Hexagonal Sc4ZnPb from first principles

The starting structure is that of Zr2Al (P6_3/mmc), with Zr replaced by Sc and Al replaced by equal parts of Zn and Pb in one ordered arrangement.

We optimised the atoms and lattice with plane-wave PBEsol in VASP, keeping the symmetry. For comparison we relaxed it with the machine-learned potential SevenNet-0.

Computing times, on virtual CPUs of a shared server
Method | k-points | One run
PBEsol (VASP) | 9×9×6 | 3.7 min on 1 CPU
SevenNet-0 | n/a | under 1 s on 1 CPU
One run is the wall time to compute the 6-atom cell from scratch, at fixed geometry with those k-points, plus any analysis of its bands, orbitals and charges, which differs between methods.

A machine-learned potential finds that this structure, once disturbed, distorts and gains at least 23 meV per atom. The density of states is a broadened average over interpolated bands, and can be 20% or more from the value at the Fermi level itself.

Property | PBEsol | SevenNet-0
Formation energy (eV/atom) | −0.301 | −0.313
Volume per atom (Å³) | 21.46 | 22.61
Density of states at E_F (states/eV per atom) | 1.38 | n/a

It has no band gap in PBEsol, and the states at the Fermi level are mainly Sc d.

At 0 K, SevenNet-0 finds it unstable against strain.

data_Sc4ZnPb
_symmetry_space_group_name_H-M 'P-6m2'
_symmetry_Int_Tables_number 187
_cell_length_a 4.927
_cell_length_b 4.927
_cell_length_c 6.125
_cell_angle_alpha 90
_cell_angle_beta 90
_cell_angle_gamma 120
loop_
_atom_site_label
_atom_site_fract_x
_atom_site_fract_y
_atom_site_fract_z
Sc1 0.6667 0.3333 0.2556
Sc2 0 0 0.5
Sc3 0.3333 0.6667 0
Zn1 0.3333 0.6667 0.5
Pb1 0 0 0